Relaxed structures: Al4Ni3Ag

A uniaxial stress strained Al4Ni3Ag along [001]. Positive strain is tensile. The atoms and the rest of the lattice relaxed, so that the only stress is the imposed one.

Al4Ni3Ag (P-4m2), -0.8% uniaxial strain along [001], relaxed in r2SCAN (VASP):
{"group": "P-4m2", "cell": {"a": 3.701, "c": 7.689}, "sites": [["Ag", "1a", 0, 0, 0], ["Al", "1c", 0.5, 0.5, 0.5], ["Al", "1d", 0, 0, 0.5], ["Al", "2g", 0, 0.5, 0.777], ["Ni", "1b", 0.5, 0.5, 0], ["Ni", "2g", 0, 0.5, 0.2823]]}

Al4Ni3Ag (P-4m2), -0.8% uniaxial strain along [001], relaxed in PBEsol (VASP):
{"group": "P-4m2", "cell": {"a": 3.697, "c": 7.686}, "sites": [["Ag", "1a", 0, 0, 0], ["Al", "1c", 0.5, 0.5, 0.5], ["Al", "1d", 0, 0, 0.5], ["Al", "2g", 0, 0.5, 0.779], ["Ni", "1b", 0.5, 0.5, 0], ["Ni", "2g", 0, 0.5, 0.2812]]}

Al4Ni3Ag (P-4m2), +0.8% uniaxial strain along [001], relaxed in r2SCAN (VASP):
{"group": "P-4m2", "cell": {"a": 3.685, "c": 7.813}, "sites": [["Ag", "1a", 0, 0, 0], ["Al", "1c", 0.5, 0.5, 0.5], ["Al", "1d", 0, 0, 0.5], ["Al", "2g", 0, 0.5, 0.7772], ["Ni", "1b", 0.5, 0.5, 0], ["Ni", "2g", 0, 0.5, 0.2835]]}

Al4Ni3Ag (P-4m2), +0.8% uniaxial strain along [001], relaxed in PBEsol (VASP):
{"group": "P-4m2", "cell": {"a": 3.681, "c": 7.81}, "sites": [["Ag", "1a", 0, 0, 0], ["Al", "1c", 0.5, 0.5, 0.5], ["Al", "1d", 0, 0, 0.5], ["Al", "2g", 0, 0.5, 0.7792], ["Ni", "1b", 0.5, 0.5, 0], ["Ni", "2g", 0, 0.5, 0.2826]]}

Al4Ni3Ag (P-4m2), +1.6% uniaxial strain along [001], relaxed in r2SCAN (VASP):
{"group": "P-4m2", "cell": {"a": 3.677, "c": 7.875}, "sites": [["Ag", "1a", 0, 0, 0], ["Al", "1c", 0.5, 0.5, 0.5], ["Al", "1d", 0, 0, 0.5], ["Al", "2g", 0, 0.5, 0.7773], ["Ni", "1b", 0.5, 0.5, 0], ["Ni", "2g", 0, 0.5, 0.2843]]}

Al4Ni3Ag (P-4m2), +1.6% uniaxial strain along [001], relaxed in PBEsol (VASP):
{"group": "P-4m2", "cell": {"a": 3.673, "c": 7.872}, "sites": [["Ag", "1a", 0, 0, 0], ["Al", "1c", 0.5, 0.5, 0.5], ["Al", "1d", 0, 0, 0.5], ["Al", "2g", 0, 0.5, 0.7794], ["Ni", "1b", 0.5, 0.5, 0], ["Ni", "2g", 0, 0.5, 0.2834]]}

Al4Ni3Ag (P-4m2), +1.6% uniaxial strain along [001], other dimensions held, relaxed in r2SCAN (VASP):
{"group": "P-4m2", "cell": {"a": 3.693, "c": 7.875}, "sites": [["Ag", "1a", 0, 0, 0], ["Al", "1c", 0.5, 0.5, 0.5], ["Al", "1d", 0, 0, 0.5], ["Al", "2g", 0, 0.5, 0.7776], ["Ni", "1b", 0.5, 0.5, 0], ["Ni", "2g", 0, 0.5, 0.2844]]}

Al4Ni3Ag (P-4m2), +1.6% uniaxial strain along [001], other dimensions held, relaxed in PBEsol (VASP):
{"group": "P-4m2", "cell": {"a": 3.689, "c": 7.872}, "sites": [["Ag", "1a", 0, 0, 0], ["Al", "1c", 0.5, 0.5, 0.5], ["Al", "1d", 0, 0, 0.5], ["Al", "2g", 0, 0.5, 0.7797], ["Ni", "1b", 0.5, 0.5, 0], ["Ni", "2g", 0, 0.5, 0.2835]]}
